Tetragonal Co4Al3C2 from first principles

The starting structure is that of Ru4Al3B2 (P4/mmm), with Ru replaced by Co, and B replaced by C.

Method
VASP relaxed the atoms and the lattice in PBE, with PBE PAW potentials (C, Al, Co), a 520 eV cutoff, Gaussian smearing of 0.1 eV and 3×3×10 k-points along the computed cell's own vectors. The spins are collinear and spin–orbit coupling is left out, so no moment has an orbital part. An atom's moment is the part within a sphere round it, so the atoms' moments needn't add up to the cell's.

Computing times, on virtual CPUs of a shared server
Method | k-points | Work | Runs | Total CPU time
PBE (VASP) | 3×3×10 | 1 cell of 18 atoms, relaxed | 4 | 40 min
A total includes any relaxation, mostly from another method's geometry, and further runs for band edges, spin states, other properties or references, whose cells and meshes can differ.

A machine-learned potential finds that the relaxed structure, once disturbed, distorts and gains about 70 meV per atom or more. The PBE formation energy is against the pure elements, each relaxed by the same method, and has no fitted corrections. In a test on known compounds, such values lay typically 0.05 eV per atom from measured enthalpies, and over 0.18 in one case of ten. It doesn't show whether the crystal is stable against other compounds.

Results
Net spin moment of the 18-atom cell: PBE gives 1.90 μB
Formation energy: PBE gives −0.010 eV/atom
Volume: PBE gives 10.12 Å³ per atom

In PBE the state given has parallel spins, and no gap or one of under 0.1 eV. Its spins started with sizes of 2.5 μB on Co. The crystal was first relaxed from a start with parallel spins, and two other patterns of signs were then tried at that geometry. Both ended with much the same moments as the first. An order that wasn't tried may lie lower. The relaxation kept the symmetry of the atoms and their starting spins. Any distortions of under 0.02 Å were then averaged out.

Structure
The crystal is tetragonal, P4/mmm (No. 123), with a = 8.157 Å, c = 2.737 Å. These and the sites are of the conventional cell, and the computed one has 18 atoms.

Element | Site | Position | Spin moment in PBE (μB)
C | 4k | 0.3115, 0.3115, 1/2 | 0.01
Al | 1b | 0, 0, 1/2 | 0.01
Al | 1d | 1/2, 1/2, 1/2 | 0.00
Al | 4m | 0, 0.3452, 1/2 | 0.00
Co | 4j | 0.1945, 0.1945, 0 | 0.29
Co | 4n | 0.2427, 1/2, 0 | 0.18